Relaxed structures: BaIn2O4

One point defect at a time was put into BaIn2O4: O vacancy; Ba vacancy; O interstitial. The perfect cell has 28 atoms. Its lattice was held, and the atoms relaxed.

A neutral O vacancy in BaIn2O4 (Fd-3m), 28-atom cell, relaxed in r2SCAN (VASP):
27
Lattice="0 4.8336 -4.8336 0 4.8336 4.8336 9.6671 0 0" pbc="T T T"
Ba 4.836 4.812 -4.683
O 1.254 3.976 -3.874
O 8.332 3.414 -1.605
O 1.445 6.363 -1.394
O 6.169 1.472 -1.267
In 6.002 3.634 -1.25
In 3.687 6.107 -1.251
In 8.371 1.331 -1.147
O 3.779 3.931 -1.099
O 5.925 5.836 -1.05
Ba 9.58 4.933 -0.049
O 5.75 3.722 0.94
O 8.658 1.088 1.013
O 3.847 5.858 0.953
In 8.478 8.497 1.038
In 3.597 3.664 1.119
In 1.214 1.278 1.212
In 6.03 5.925 1.268
O 3.379 1.51 1.371
O 1.368 3.494 1.39
O 6.202 8.068 1.445
O 8.013 5.252 1.839
Ba 2.402 7.208 2.431
Ba 7.352 2.658 2.482
O 3.527 3.494 3.344
In 1.397 3.677 3.641
O 0.851 5.77 3.766

A neutral O vacancy in BaIn2O4 (Fd-3m), 28-atom cell, relaxed in PBEsol (VASP):
27
Lattice="0 4.8189 -4.8189 0 4.8189 4.8189 9.6379 0 0" pbc="T T T"
Ba 4.83 4.81 -4.683
O 1.203 3.944 -3.854
O 8.303 3.412 -1.589
O 1.429 6.335 -1.385
O 6.147 1.462 -1.281
In 5.987 3.627 -1.25
In 3.675 6.085 -1.241
In 8.35 1.326 -1.148
O 3.766 3.907 -1.097
O 5.914 5.83 -1.049
Ba 9.553 4.908 -0.048
O 5.743 3.699 0.944
O 8.62 1.098 1.013
O 3.832 5.84 0.96
In 8.451 8.483 1.039
In 3.589 3.648 1.121
In 1.206 1.273 1.21
In 6.018 5.909 1.257
O 3.372 1.488 1.37
O 1.363 3.489 1.382
O 6.188 8.058 1.421
O 8.003 5.221 1.826
Ba 2.397 7.192 2.415
Ba 7.335 2.656 2.48
O 3.517 3.484 3.348
In 1.387 3.665 3.627
O 0.867 5.768 3.761

A neutral Ba vacancy in BaIn2O4 (Fd-3m), 28-atom cell, spin-polarized, relaxed in r2SCAN (VASP):
{"group": "P-4m2", "cell": {"a": 6.836, "c": 9.667}, "sites": [["Ba", "1a", 0, 0, 0], ["Ba", "2g", 0, 0.5, 0.7422], ["In", "4j", 0, 0.2446, 0.3778], ["In", "4k", 0.251, 0.5, 0.1255], ["O", "4j", 0, 0.2024, 0.6051], ["O", "4j", 0, 0.2943, 0.148], ["O", "4k", 0.1944, 0.5, 0.3609], ["O", "4k", 0.2929, 0.5, 0.8957]]}

A neutral Ba vacancy in BaIn2O4 (Fd-3m), 28-atom cell, spin-polarized, relaxed in PBEsol (VASP):
{"group": "P-4m2", "cell": {"a": 6.815, "c": 9.638}, "sites": [["Ba", "1a", 0, 0, 0], ["Ba", "2g", 0, 0.5, 0.7427], ["In", "4j", 0, 0.247, 0.3776], ["In", "4k", 0.2516, 0.5, 0.1262], ["O", "4j", 0, 0.203, 0.6055], ["O", "4j", 0, 0.2927, 0.1474], ["O", "4k", 0.1981, 0.5, 0.3586], ["O", "4k", 0.291, 0.5, 0.8959]]}

A neutral O interstitial in BaIn2O4 (Fd-3m), 28-atom cell, relaxed in r2SCAN (VASP):
29
Lattice="0 4.8336 -4.8336 0 4.8336 4.8336 9.6671 0 0" pbc="T T T"
O 1.024 3.924 -3.896
O 3.437 6.091 -3.203
Ba 7.335 7.115 -2.191
O 8.198 3.63 -1.637
O 6.44 1.455 -1.453
In 8.61 1.325 -1.324
O 1.363 6.179 -1.318
O 3.444 8.066 -1.251
O 1.197 1.117 -1.063
In 6.071 3.58 -1.121
In 3.584 5.882 -1.039
O 5.771 5.713 -0.898
O 3.889 3.604 -0.806
Ba 4.6 0.306 -0.279
Ba 9.636 4.696 0.106
O 6.533 8.579 0.44
O 8.774 1.209 0.867
O 5.987 3.706 1.111
In 8.57 8.608 1.057
In 1.259 1.251 1.222
O 3.877 5.604 1.197
In 6.086 5.931 1.245
O 8.267 6.401 1.285
In 3.738 3.457 1.366
O 1.555 3.387 1.458
O 5.549 8.119 1.472
Ba 2.573 7.402 2.236
In 1.288 3.641 3.601
O 8.831 3.987 3.632

A neutral O interstitial in BaIn2O4 (Fd-3m), 28-atom cell, relaxed in PBEsol (VASP):
29
Lattice="0 4.8189 -4.8189 0 4.8189 4.8189 9.6379 0 0" pbc="T T T"
O 1.035 3.902 -3.876
In 8.55 3.757 -3.756
O 3.43 6.076 -3.204
Ba 7.308 7.112 -2.189
O 8.19 3.6 -1.612
In 8.582 1.32 -1.31
O 1.357 6.164 -1.314
O 3.441 8.051 -1.255
O 1.191 1.113 -1.056
In 6.052 3.567 -1.122
In 3.575 5.868 -1.041
O 5.767 5.702 -0.907
O 3.87 3.6 -0.82
Ba 4.589 0.293 -0.268
Ba 9.611 4.699 0.097
O 6.516 8.571 0.44
O 8.739 1.198 0.886
O 5.964 3.689 1.107
In 1.254 1.249 1.22
O 3.858 5.599 1.185
In 6.067 5.907 1.241
O 8.243 6.372 1.281
O 1.539 3.39 1.441
In 3.722 3.45 1.353
O 5.541 8.092 1.454
Ba 2.554 7.362 2.245
O 6.41 6.258 3.378
In 1.285 3.632 3.589
O 8.798 3.968 3.626
